Relaxed structures: Co2GeS4

In Co2GeS4, every Co atom was replaced by Mg, Ni or Cd. Each began in the structure of Co2GeS4, and the atoms and the lattice relaxed within its symmetry.

Co2GeS4 (I-42m), spin-polarized, relaxed in r2SCAN (our DFT code):
{"group": "I-42m", "cell": {"a": 5.283, "c": 10.113}, "sites": [["Co", "4d", 0, 0.5, 0.25], ["Ge", "2a", 0, 0, 0], ["S", "8i", 0.2483, 0.2483, 0.8759]]}

Co2GeS4 (I-42m), spin-polarized, relaxed in PBEsol (GPAW):
{"group": "I-42m", "cell": {"a": 4.99, "c": 10.118}, "sites": [["Co", "4d", 0, 0.5, 0.25], ["Ge", "2a", 0, 0, 0], ["S", "8i", 0.2346, 0.2346, 0.3706]]}

Co2GeS4 (I-42m), spin-polarized, relaxed in r2SCAN+rVV10 (our DFT code):
{"group": "I-42m", "cell": {"a": 5.224, "c": 10.104}, "sites": [["Co", "4d", 0, 0.5, 0.25], ["Ge", "2a", 0, 0, 0], ["S", "8i", 0.248, 0.248, 0.3769]]}

Mg2GeS4 (I-42m), relaxed in PBEsol (GPAW):
{"group": "I-42m", "cell": {"a": 5.938, "c": 9.388}, "sites": [["Ge", "2a", 0, 0, 0], ["Mg", "4d", 0, 0.5, 0.25], ["S", "8i", 0.2315, 0.2315, 0.8846]]}

Mg2GeS4 (I-42m), relaxed in r2SCAN+rVV10 (our DFT code):
{"group": "I-42m", "cell": {"a": 5.91, "c": 9.476}, "sites": [["Ge", "2a", 0, 0, 0], ["Mg", "4d", 0, 0.5, 0.25], ["S", "8i", 0.2299, 0.2299, 0.8838]]}

Ni2GeS4 (I-42m), relaxed in PBEsol (GPAW):
{"group": "I-42m", "cell": {"a": 4.94, "c": 10.15}, "sites": [["Ge", "2a", 0, 0, 0], ["Ni", "4d", 0, 0.5, 0.25], ["S", "8i", 0.2315, 0.2315, 0.3737]]}

Ni2GeS4 (I-42m), relaxed in r2SCAN+rVV10 (our DFT code):
{"group": "I-42m", "cell": {"a": 5.003, "c": 10.091}, "sites": [["Ge", "2a", 0, 0, 0], ["Ni", "4d", 0, 0.5, 0.25], ["S", "8i", 0.238, 0.238, 0.3732]]}

Cd2GeS4 (I-42m), relaxed in r2SCAN+rVV10 (our DFT code):
{"group": "I-42m", "cell": {"a": 5.937, "c": 9.84}, "sites": [["Cd", "4d", 0, 0.5, 0.25], ["Ge", "2a", 0, 0, 0], ["S", "8i", 0.2328, 0.2328, 0.8934]]}

Cd2GeS4 (I-42m), held on the lattice of Co2GeS4, relaxed in r2SCAN (our DFT code):
{"group": "I-42m", "cell": {"a": 5.283, "c": 10.114}, "sites": [["Cd", "4d", 0, 0.5, 0.25], ["Ge", "2a", 0, 0, 0], ["S", "8i", 0.2384, 0.2384, 0.4033]]}

Cd2GeS4 (I-42m), held on the lattice of Co2GeS4, relaxed in PBEsol (GPAW):
{"group": "I-42m", "cell": {"a": 4.992, "c": 10.113}, "sites": [["Cd", "4d", 0, 0.5, 0.25], ["Ge", "2a", 0, 0, 0], ["S", "8i", 0.2206, 0.2206, 0.4062]]}

Cd2GeS4 (I-42m), held on the lattice of Co2GeS4, relaxed in r2SCAN+rVV10 (our DFT code):
{"group": "I-42m", "cell": {"a": 5.225, "c": 10.102}, "sites": [["Cd", "4d", 0, 0.5, 0.25], ["Ge", "2a", 0, 0, 0], ["S", "8i", 0.2352, 0.2352, 0.4041]]}
